Relaxed structures: TiIr3

Films of TiIr3 with (311) faces were cut to different thicknesses. Each has the bulk's composition, and bare surfaces. The in-plane lattice was held at the bulk's, and all atoms relaxed.

The (311) surface of TiIr3 (Pm-3m), 3.5 Å film, relaxed in r2SCAN:
12
Lattice="5.446 0 0 -2.723 9.0311 0 0 0 15.3114" pbc="T T F"
Ir 1.286 2.092 6.641
Ir 4.16 2.092 6.641
Ti 0 6.621 6.623
Ir 2.723 6.631 6.612
Ir 0 4.105 7.656
Ti 2.723 4.105 7.656
Ir -1.361 8.621 7.656
Ir 1.361 8.621 7.656
Ti 0 1.589 8.688
Ir 2.723 1.579 8.699
Ir -1.286 6.118 8.67
Ir 1.286 6.118 8.67

The (311) surface of TiIr3 (Pm-3m), 3.5 Å film, relaxed in PBEsol:
12
Lattice="5.4208 0 0 -2.7104 8.9893 0 0 0 15.3114" pbc="T T F"
Ir 1.284 2.075 6.646
Ir 4.136 2.075 6.646
Ti 0 6.588 6.617
Ir 2.71 6.596 6.612
Ir 0 4.086 7.656
Ti 2.71 4.086 7.656
Ir -1.355 8.581 7.656
Ir 1.355 8.581 7.656
Ti 0 1.584 8.695
Ir 2.71 1.576 8.699
Ir -1.284 6.097 8.665
Ir 1.284 6.097 8.665

The (311) surface of TiIr3 (Pm-3m), 4.6 Å film, relaxed in r2SCAN:
16
Lattice="5.446 0 0 -2.723 9.0311 0 0 0 16.4671" pbc="T T F"
Ir 1.334 2.076 6.641
Ir 4.112 2.076 6.641
Ti 0 6.508 6.726
Ir 2.723 6.559 6.67
Ir 0 4.086 7.624
Ti 2.723 4.087 7.596
Ir -1.32 8.628 7.624
Ir 1.32 8.628 7.624
Ir 2.723 1.661 8.843
Ir -1.32 6.15 8.843
Ir 1.32 6.15 8.843
Ti 0 1.66 8.871
Ti 0 8.27 9.741
Ir 1.389 3.671 9.826
Ir 4.057 3.671 9.826
Ir 2.723 8.219 9.797

The (311) surface of TiIr3 (Pm-3m), 4.6 Å film, relaxed in PBEsol:
16
Lattice="5.4208 0 0 -2.7104 8.9893 0 0 0 16.4671" pbc="T T F"
Ir 1.33 2.061 6.646
Ir 4.091 2.061 6.646
Ti 0 6.491 6.723
Ir 2.71 6.538 6.694
Ir 0 4.066 7.622
Ti 2.71 4.067 7.603
Ir -1.312 8.595 7.616
Ir 1.312 8.595 7.616
Ir 2.71 1.654 8.846
Ti 0 1.654 8.864
Ir -1.312 6.115 8.851
Ir 1.312 6.115 8.851
Ti 0 8.219 9.744
Ir 1.38 3.66 9.821
Ir 4.041 3.66 9.821
Ir 2.71 8.171 9.773

The (311) surface of TiIr3 (Pm-3m), 5.8 Å film, relaxed in r2SCAN:
20
Lattice="5.446 0 0 -2.723 9.0311 0 0 0 17.6228" pbc="T T F"
Ir 1.363 2.103 6.638
Ir 4.083 2.103 6.638
Ir 2.723 6.641 6.629
Ti 0 6.563 6.654
Ir 0 4.127 7.537
Ir -1.34 8.619 7.64
Ir 1.34 8.619 7.64
Ti 2.723 4.087 7.743
Ti 0 1.642 8.811
Ir 2.723 1.642 8.811
Ir -1.361 6.158 8.811
Ir 1.361 6.158 8.811
Ti 0 8.228 9.879
Ir 1.383 3.696 9.983
Ir 4.063 3.696 9.983
Ir 2.723 8.188 10.086
Ir 1.363 1.181 10.985
Ir 4.083 1.181 10.985
Ir 0 5.675 10.994
Ti 2.723 5.752 10.969

The (311) surface of TiIr3 (Pm-3m), 5.8 Å film, relaxed in PBEsol:
20
Lattice="5.4208 0 0 -2.7104 8.9893 0 0 0 17.6228" pbc="T T F"
Ir 1.357 2.083 6.646
Ir 4.063 2.083 6.646
Ir 2.71 6.601 6.639
Ti 0 6.537 6.655
Ir 0 4.097 7.558
Ir -1.333 8.579 7.646
Ir 1.333 8.579 7.646
Ti 2.71 4.076 7.728
Ti 0 1.634 8.811
Ir 2.71 1.634 8.811
Ir -1.355 6.129 8.811
Ir 1.355 6.129 8.811
Ti 0 8.182 9.895
Ir 1.378 3.679 9.977
Ir 4.043 3.679 9.977
Ir 2.71 8.161 10.065
Ir 1.357 1.186 10.977
Ir 4.063 1.186 10.977
Ir 0 5.657 10.984
Ti 2.71 5.721 10.968

The (311) surface of TiIr3 (Pm-3m), 6.9 Å film, relaxed in r2SCAN:
24
Lattice="5.446 0 0 -2.723 9.0311 0 0 0 18.7785" pbc="T T F"
Ir 1.361 2.099 6.648
Ir 4.085 2.099 6.648
Ir 2.723 6.598 6.6
Ti 0 6.552 6.695
Ir 0 4.084 7.619
Ti 2.723 4.124 7.604
Ir -1.342 8.616 7.648
Ir 1.342 8.616 7.648
Ir 2.723 1.616 8.814
Ir -1.361 6.134 8.808
Ir 1.361 6.134 8.808
Ti 0 1.629 8.889
Ti 0 8.223 9.889
Ir 1.361 3.718 9.97
Ir 4.085 3.718 9.97
Ir 2.723 8.236 9.965
Ir 1.342 1.237 11.131
Ir 4.104 1.237 11.131
Ti 2.723 5.728 11.174
Ir 0 5.768 11.16
Ti 0 3.3 12.084
Ir -1.361 7.753 12.131
Ir 1.361 7.753 12.131
Ir 2.723 3.254 12.179

The (311) surface of TiIr3 (Pm-3m), 6.9 Å film, relaxed in PBEsol:
24
Lattice="5.4208 0 0 -2.7104 8.9893 0 0 0 18.7785" pbc="T T F"
Ir 2.71 6.568 6.617
Ir 1.356 2.08 6.659
Ir 4.065 2.08 6.659
Ti 0 6.525 6.694
Ir 0 4.065 7.626
Ti 2.71 4.102 7.609
Ir -1.336 8.579 7.652
Ir 1.336 8.579 7.652
Ir 2.71 1.611 8.822
Ir -1.354 6.105 8.812
Ir 1.354 6.105 8.812
Ti 0 1.626 8.883
Ti 0 8.18 9.895
Ir 1.354 3.701 9.966
Ir 4.067 3.701 9.966
Ir 2.71 8.196 9.956
Ir 1.336 1.228 11.127
Ir 4.085 1.228 11.127
Ir 0 5.742 11.153
Ti 2.71 5.704 11.169
Ti 0 3.282 12.085
Ir -1.356 7.726 12.12
Ir 1.356 7.726 12.12
Ir 2.71 3.238 12.162
